Relaxed structures: Fe4Ni

Films of Fe4Ni with (010) faces were cut to different thicknesses. Each has the bulk's composition, and bare surfaces. Indices refer to the conventional cell of the ordered crystal (Fmmm). On the cubic axes of the simpler crystal in which Fe and Ni aren't told apart, (010) is of the type {110}. The in-plane lattice was held at the bulk's, and all atoms relaxed.

Fe4Ni (Fmmm), spin-polarized, relaxed in PBE (Quantum ESPRESSO):
{"group": "Fmmm", "cell": {"a": 2.907, "b": 3.979, "c": 19.928}, "sites": [["Fe", "8i", 0, 0, 0.1994], ["Fe", "8i", 0, 0, 0.4011], ["Ni", "4a", 0, 0, 0]]}

The (010) surface of Fe4Ni (Fmmm), 4.0 Å film, spin-polarized, relaxed in PBE (Quantum ESPRESSO):
10
Lattice="10.0733 -0.0144 0 -0.4147 2.8751 0 0 0 14.9884" pbc="T T F"
Fe 1.972 0.285 6.516
Fe 5.925 0.855 6.528
Fe 3.734 2.006 6.528
Fe 7.686 2.576 6.516
Ni -0.207 1.438 6.566
Ni 0 0 8.422
Fe 3.941 0.568 8.46
Fe 7.894 1.139 8.472
Fe 1.765 1.722 8.472
Fe 5.718 2.292 8.46

The (010) surface of Fe4Ni (Fmmm), 6.0 Å film, spin-polarized, relaxed in PBE (Quantum ESPRESSO):
15
Lattice="10.0733 -0.0144 0 -0.4147 2.8751 0 0 0 16.9767" pbc="T T F"
Fe 1.96 0.283 6.485
Fe 5.925 0.855 6.49
Fe 3.734 2.006 6.49
Fe 7.698 2.578 6.485
Ni -0.207 1.438 6.586
Ni 0 0 8.488
Fe 3.944 0.569 8.488
Fe 7.9 1.139 8.488
Fe 1.759 1.721 8.488
Fe 5.715 2.292 8.488
Ni -0.207 1.438 10.39
Fe 1.96 0.283 10.492
Fe 5.925 0.855 10.487
Fe 3.734 2.006 10.487
Fe 7.698 2.578 10.492

The (010) surface of Fe4Ni (Fmmm), 8.0 Å film, spin-polarized, relaxed in PBE (Quantum ESPRESSO):
20
Lattice="10.0733 -0.0144 0 -0.4147 2.8751 0 0 0 18.9651" pbc="T T F"
Fe 1.958 0.282 6.488
Fe 5.928 0.855 6.5
Fe 3.731 2.006 6.5
Fe 7.701 2.578 6.488
Ni -0.207 1.438 6.588
Ni 0 0 8.509
Fe 3.939 0.568 8.47
Fe 7.907 1.141 8.478
Fe 1.751 1.72 8.478
Fe 5.719 2.292 8.47
Fe 1.959 0.283 10.487
Fe 5.927 0.855 10.495
Ni -0.207 1.438 10.456
Fe 3.732 2.006 10.495
Fe 7.7 2.578 10.487
Ni 0 0 12.377
Fe 3.938 0.568 12.465
Fe 7.908 1.141 12.477
Fe 1.751 1.72 12.477
Fe 5.72 2.293 12.465
